Tetragonal PdNi2 from first principles

The starting structure is that of Ni (Fm-3m), with 1/3 of the Ni replaced by Pd in one ordered arrangement.

The geometry is from PBE (VASP, 450 eV cutoff) under symmetry constraints. Values from the machine-learned potential MACE-MPA-0 follow a separate relaxation.

Computing times, on virtual CPUs of a shared server
Method | k-points | One run
PBE (VASP) | 14×14×14 | 2.9 min on 1 CPU
MACE-MPA-0 | n/a | under 1 s on 1 CPU
One run is the wall time to compute the 3-atom cell from scratch, at fixed geometry with those k-points, plus any analysis of its bands, orbitals and charges, which differs between methods.

The density of states is a broadened average over interpolated bands, and can be 20% or more from the value at the Fermi level itself. The Fermi velocity is from interpolated bands, which at times puts it 10 to 20% too low. Bulk PdNi2 was computed with parallel spins. At its relaxed geometry under PBE, the lower of two antiparallel starts ends within 15 meV per magnetic atom, so the true order is left open.

Property | PBE | MACE-MPA-0
Formation energy (eV/atom) | 0.033 | 0.026
Spin moment per atom (μB) | 0.54 | n/a
Volume per atom (Å³) | 12.48 | 12.52
Bulk modulus (GPa) | 181 | 188
Density of states at E_F (states/eV per atom) | 1.63 | n/a
Shear modulus (GPa) | 72 | 81
Debye temperature from elasticity (K) | 387 | 411
Highest phonon at Γ (cm⁻¹) | 241 | 241
Mean Fermi velocity (10⁵ m/s) | 2.5 | n/a

It has no band gap in PBE, and the states at the Fermi level are mainly Ni d.

At 0 K, PBE finds no imaginary vibration at the zone centre. In PBE it is unstable against its elements.

The crystal is tetragonal (I4/mmm). Its primitive cell in POSCAR format:
PdNi2
1.0
0 -2.6559 0
-2.6559 0 0
1.3279 -1.3279 -5.3075
Ni Pd
2 1
Direct
0.3241 0.6759 0.3519
0.6759 0.3241 0.6481
0 0 0